Relaxed structures: CaFe2BiO6

In CaFe2BiO6, one Fe atom in 8 (site 2 of 2) was replaced by Mn or Ru. All runs used one cell of 40 atoms, in which the atoms and the lattice relaxed.

Mn substituting for Fe (site 2 of 2) in CaFe2BiO6 (R3), 1 in 8, spin-polarized, relaxed in r2SCAN:
{"group": "R3", "cell": {"a": 10.91, "c": 13.364}, "sites": [["Bi", "3a", 0, 0, 0.4999], ["Bi", "9b", 0.1654, 0.3367, 0.8336], ["Ca", "3a", 0, 0, 0.9855], ["Ca", "9b", 0.1663, 0.3361, 0.3229], ["Fe", "3a", 0, 0, 0.7307], ["Fe", "9b", 0.1649, 0.8313, 0.0622], ["Fe", "9b", 0.1663, 0.8327, 0.5602], ["Mn", "3a", 0, 0, 0.2198], ["O", "9b", 0.0038, 0.7844, 0.468], ["O", "9b", 0.0061, 0.2219, 0.9687], ["O", "9b", 0.0109, 0.719, 0.9641], ["O", "9b", 0.0399, 0.8823, 0.1345], ["O", "9b", 0.0502, 0.1599, 0.6329], ["O", "9b", 0.0564, 0.3846, 0.1399], ["O", "9b", 0.1679, 0.0447, 0.2925], ["O", "9b", 0.169, 0.1104, 0.8058]]}

Mn substituting for Fe (site 2 of 2) in CaFe2BiO6 (R3), 1 in 8, spin-polarized, relaxed in PBEsol (doubtful):
{"group": "R3", "cell": {"a": 10.722, "c": 12.967}, "sites": [["Bi", "3a", 0, 0, 0.5088], ["Bi", "9b", 0.1664, 0.3335, 0.8416], ["Ca", "3a", 0, 0, 0.0169], ["Ca", "9b", 0.0055, 0.5025, 0.0187], ["Fe", "3a", 0, 0, 0.273], ["Fe", "9b", 0.0002, 0.4998, 0.7756], ["Fe", "9b", 0.0004, 0.5, 0.2744], ["Mn", "3a", 0, 0, 0.7754], ["O", "9b", 0.0042, 0.2792, 0.5232], ["O", "9b", 0.0495, 0.1708, 0.7], ["O", "9b", 0.0569, 0.6746, 0.7006], ["O", "9b", 0.0607, 0.8918, 0.1938], ["O", "9b", 0.113, 0.4449, 0.6937], ["O", "9b", 0.1137, 0.6699, 0.1969], ["O", "9b", 0.1621, 0.0566, 0.3644], ["O", "9b", 0.1629, 0.1173, 0.8619]]}

Ru substituting for Fe (site 2 of 2) in CaFe2BiO6 (R3), 1 in 8, spin-polarized, relaxed in r2SCAN:
{"group": "R3", "cell": {"a": 10.992, "c": 13.484}, "sites": [["Bi", "3a", 0, 0, 0.5023], ["Bi", "9b", 0.0086, 0.502, 0.5015], ["Ca", "3a", 0, 0, 0.9847], ["Ca", "9b", 0.1691, 0.3382, 0.3269], ["Fe", "3a", 0, 0, 0.7301], ["Fe", "9b", 0.0016, 0.502, 0.2277], ["Fe", "9b", 0.1665, 0.8323, 0.0631], ["O", "9b", 0.0018, 0.7859, 0.4683], ["O", "9b", 0.009, 0.2196, 0.9651], ["O", "9b", 0.0116, 0.7173, 0.9636], ["O", "9b", 0.0379, 0.8792, 0.1333], ["O", "9b", 0.0468, 0.1598, 0.633], ["O", "9b", 0.0512, 0.3842, 0.1367], ["O", "9b", 0.168, 0.0408, 0.2936], ["O", "9b", 0.1683, 0.1158, 0.8055], ["Ru", "3a", 0, 0, 0.2197]]}

Ru substituting for Fe (site 2 of 2) in CaFe2BiO6 (R3), 1 in 8, spin-polarized, relaxed in PBEsol (doubtful):
{"group": "R3", "cell": {"a": 10.795, "c": 12.937}, "sites": [["Bi", "3a", 0, 0, 0.5101], ["Bi", "9b", 0.1687, 0.3428, 0.8417], ["Ca", "3a", 0, 0, 0.0171], ["Ca", "9b", 0.0104, 0.5064, 0.0198], ["Fe", "3a", 0, 0, 0.2746], ["Fe", "9b", 0.0003, 0.5007, 0.2743], ["Fe", "9b", 0.1667, 0.3338, 0.1077], ["O", "9b", 0.0099, 0.284, 0.5216], ["O", "9b", 0.0465, 0.1788, 0.6989], ["O", "9b", 0.0563, 0.678, 0.7011], ["O", "9b", 0.06, 0.8942, 0.1946], ["O", "9b", 0.1172, 0.6691, 0.2001], ["O", "9b", 0.1183, 0.4469, 0.6923], ["O", "9b", 0.1599, 0.0565, 0.3623], ["O", "9b", 0.1679, 0.127, 0.8633], ["Ru", "3a", 0, 0, 0.7735]]}
